Tetragonal Mg4SnTe5 from first principles

This crystal was modelled from Ca4SnTe5 (I4/mmm) by replacing Ca by Mg.

Method
Structure relaxed by r2SCAN in a DFT program. Relaxed separately: PBEsol and the machine-learned potential MACE-MPA-0.

Computing times, on virtual CPUs of a shared AMD EPYC server
Method | k-points | One run
r2SCAN | 8×8×8 | 2.5 min on 1 CPU
PBEsol | 8×8×8 | 82 s on 1 CPU
r2SCAN+SOC | 8×8×8 | 2.2 min on 4 CPUs
HSE06 | 8×8×8 | 80 s on 16 CPUs
MACE-MPA-0 | n/a | under 1 s on 1 CPU
One run is the wall time to compute the 10-atom cell from scratch, at fixed geometry with those k-points, plus any analysis of its bands, orbitals and charges, which differs between methods.

Properties
Property | r2SCAN | PBEsol | MACE-MPA-0
Formation energy (eV/atom) | −0.819 | −0.705 | −0.705
Volume per atom (Å³) | 27.69 | 26.98 | 28.07
Bulk modulus (GPa) | n/a | n/a | 39
Highest TO phonon at Γ (cm⁻¹) | 218 | 214 | 181

It has no band gap in r2SCAN. It has none in HSE06 either.

Stability
At 0 K, r2SCAN finds no imaginary vibration at the zone centre.

Structure
The crystal is tetragonal (I4/mmm). Its primitive cell in JSON:
{"lattice_angstrom": [[0.0, -4.2919, 0.0], [-4.2919, 0.0, 0.0], [2.146, -2.146, -15.0295]], "species": ["Mg", "Mg", "Mg", "Mg", "Sn", "Te", "Te", "Te", "Te", "Te"], "fractional": [[0.202, 0.798, 0.5961], [0.798, 0.202, 0.4039], [0.3978, 0.6022, 0.2044], [0.6022, 0.3978, 0.7956], [0.0, 0.0, 0.0], [0.5, 0.5, 0.0], [0.1038, 0.8962, 0.7925], [0.8962, 0.1038, 0.2075], [0.2995, 0.7005, 0.4011], [0.7005, 0.2995, 0.5989]]}

Mg has 6 Te at 2.93 to 3.07 Å; Sn has 6 Te at 3.03 to 3.12 Å.